Relaxed structures: Ag4Zn2Al

One point defect at a time was put into Ag4Zn2Al: Zn vacancy; Ag vacancy (10-fold site). The perfect cell has 28 atoms. Its lattice was held, and the atoms relaxed.

A neutral Zn vacancy in Ag4Zn2Al (Cmmm), 28-atom cell, relaxed in r2SCAN:
{"group": "Fmm2", "cell": {"a": 8.189, "b": 13.771, "c": 16.82}, "sites": [["Ag", "8c", 0, 0.1049, 0.9984], ["Ag", "8c", 0, 0.1053, 0.5005], ["Ag", "8c", 0, 0.1393, 0.253], ["Ag", "8c", 0, 0.1473, 0.7502], ["Ag", "16e", 0.2415, 0.1157, 0.377], ["Ag", "16e", 0.2497, 0.1262, 0.6243], ["Al", "8b", 0.25, 0.25, 0.4969], ["Al", "8d", 0.2486, 0, 0.2491], ["Zn", "4a", 0, 0, 0.136], ["Zn", "4a", 0, 0, 0.6386], ["Zn", "4a", 0, 0, 0.8604], ["Zn", "8c", 0, 0.2481, 0.1137], ["Zn", "8c", 0, 0.2499, 0.8856]]}

A neutral Zn vacancy in Ag4Zn2Al (Cmmm), 28-atom cell, relaxed in PBEsol:
{"group": "Fmm2", "cell": {"a": 8.138, "b": 13.559, "c": 16.782}, "sites": [["Ag", "8c", 0, 0.106, 0.9986], ["Ag", "8c", 0, 0.1062, 0.5001], ["Ag", "8c", 0, 0.1389, 0.2529], ["Ag", "8c", 0, 0.1452, 0.7502], ["Ag", "16e", 0.2403, 0.1153, 0.3774], ["Ag", "16e", 0.2498, 0.1258, 0.624], ["Al", "8b", 0.25, 0.25, 0.497], ["Al", "8d", 0.2479, 0, 0.2495], ["Zn", "4a", 0, 0, 0.1348], ["Zn", "4a", 0, 0, 0.6366], ["Zn", "4a", 0, 0, 0.8624], ["Zn", "8c", 0, 0.2483, 0.1155], ["Zn", "8c", 0, 0.2488, 0.8842]]}

A neutral Ag vacancy (10-fold site) in Ag4Zn2Al (Cmmm), 28-atom cell, relaxed in r2SCAN:
{"group": "C2/m", "cell": {"a": 13.771, "b": 8.189, "c": 10.869, "beta": 129.31}, "sites": [["Ag", "2a", 0, 0, 0], ["Ag", "2b", 0, 0.5, 0], ["Ag", "2c", 0, 0, 0.5], ["Ag", "4i", 0.2386, 0.5, 0.9899], ["Ag", "4i", 0.2467, 0, 0.4982], ["Ag", "8j", 0.1058, 0.252, 0.2535], ["Ag", "8j", 0.1065, 0.2456, 0.7515], ["Al", "4i", 0.2444, 0.5, 0.7453], ["Al", "4i", 0.2497, 0, 0.7492], ["Zn", "8j", 0.1288, 0.2626, 0.5219], ["Zn", "8j", 0.1368, 0.2455, 0.0254]]}

A neutral Ag vacancy (10-fold site) in Ag4Zn2Al (Cmmm), 28-atom cell, relaxed in PBEsol:
{"group": "C2/m", "cell": {"a": 13.559, "b": 8.138, "c": 10.787, "beta": 128.94}, "sites": [["Ag", "2a", 0, 0, 0], ["Ag", "2b", 0, 0.5, 0], ["Ag", "2c", 0, 0, 0.5], ["Ag", "4i", 0.2376, 0.5, 0.9884], ["Ag", "4i", 0.2406, 0, 0.4942], ["Ag", "8j", 0.1078, 0.2542, 0.2543], ["Ag", "8j", 0.1082, 0.2431, 0.7526], ["Al", "4i", 0.2439, 0.5, 0.7447], ["Al", "4i", 0.2498, 0, 0.7494], ["Zn", "8j", 0.1259, 0.2671, 0.5181], ["Zn", "8j", 0.1347, 0.2454, 0.0218]]}
